Relaxed structures: CdS

A uniaxial stress strained CdS along [0001]. Positive strain is tensile. The atoms and the rest of the lattice relaxed, so that the only stress is the imposed one.

CdS (P63mc), -2.4% uniaxial strain along [0001], relaxed in PBEsol (ABINIT):
{"group": "P6_3mc", "cell": {"a": 4.158, "c": 6.55}, "sites": [["Cd", "2b", "1/3", "2/3", 0.5042], ["S", "2b", "1/3", "2/3", 0.1199]]}

CdS (P63mc), -1.2% uniaxial strain along [0001], relaxed in PBEsol (ABINIT):
{"group": "P6_3mc", "cell": {"a": 4.141, "c": 6.631}, "sites": [["Cd", "2b", "1/3", "2/3", 0.5022], ["S", "2b", "1/3", "2/3", 0.1219]]}

CdS (P63mc), +1.2% uniaxial strain along [0001], relaxed in PBEsol (ABINIT):
{"group": "P6_3mc", "cell": {"a": 4.109, "c": 6.792}, "sites": [["Cd", "2b", "1/3", "2/3", 0.4986], ["S", "2b", "1/3", "2/3", 0.1256]]}

CdS (P63mc), +2.4% uniaxial strain along [0001], relaxed in PBEsol (ABINIT):
{"group": "P6_3mc", "cell": {"a": 4.094, "c": 6.872}, "sites": [["Cd", "2b", "1/3", "2/3", 0.4969], ["S", "2b", "1/3", "2/3", 0.1272]]}

CdS (P63mc), +2.4% uniaxial strain along [0001], other dimensions held, relaxed in PBEsol (ABINIT):
{"group": "P6_3mc", "cell": {"a": 4.125, "c": 6.872}, "sites": [["Cd", "2b", "1/3", "2/3", 0.4979], ["S", "2b", "1/3", "2/3", 0.1263]]}
